Crystal record: BaSr5SPo3Te2 (Cm)

BaSr5SPo3Te2 was built from Ba6SSe3Te2 (C2/m) by replacing 83.3% of the Ba by Sr in an ordered pattern, then replacing Se by Po.

Our DFT code relaxed the cell in HSE06, with our DFT code's soft PAW datasets, plane waves to 600 eV, Gaussian smearing of 0.02 eV. A copy was also relaxed with r2SCAN (our DFT code).

Computing times, on virtual CPUs of a shared AMD EPYC server
Method | k-points | One run
HSE06 (our DFT code) | 6×3×6 | 3.6 min on 16 CPUs
r2SCAN (our DFT code) | 6×3×6 | 4.9 min on 2 CPUs
mBJ (VASP) | 6×3×6 | not given
One run is the wall time to compute the 12-atom cell from scratch, at fixed geometry with those k-points, plus any analysis of its bands, orbitals and charges, which differs between methods.

Spin-orbit coupling is left out of the properties listed below, though the crystal holds Te. The formation energy's elemental references include the S8 molecule. Spin-orbit coupling splits the 6p bands of Po by 2 eV or more, so the gaps, masses and densities of states of a method without it are rough.

The crystal is monoclinic (Cm). Its primitive cell in POSCAR format:
BaSr5SPo3Te2
1.0
0 4.7363 0
2.1918 0 -9.265
-10.3686 -2.3682 0.0082
S Po Te Sr Ba
1 3 2 5 1
Direct
0.0004 0.5084 0.0008
0.9994 0.9908 0.9989
0.3316 0.6641 0.6633
0.6723 0.3384 0.3445
0.331 0.1667 0.662
0.6654 0.8307 0.3308
0.1662 0.0799 0.3324
0.8322 0.9178 0.6643
0.1581 0.5835 0.3162
0.8431 0.4204 0.6862
0.5 0.7292 0.9999
0.5004 0.27 0.0008

At 0 K, PBEsol in our DFT code finds no imaginary vibration at the zone centre.

Band gap (eV): HSE06 gives 2.19, r2SCAN gives 1.90
Formation energy (eV/atom): HSE06 gives −1.879, r2SCAN gives −1.961
Volume per atom (Å³): HSE06 gives 37.91, r2SCAN gives 38.11

In HSE06 the gap is indirect. GAM in the program VASP disagrees on the formation energy, giving −1.320 eV/atom. PBEsol in our DFT code disagrees on the band gap, giving 1.32 eV. The hybrid DD-r2SCANH+SOC in our DFT code has no result, as it needs a permittivity, and no sound one was reached.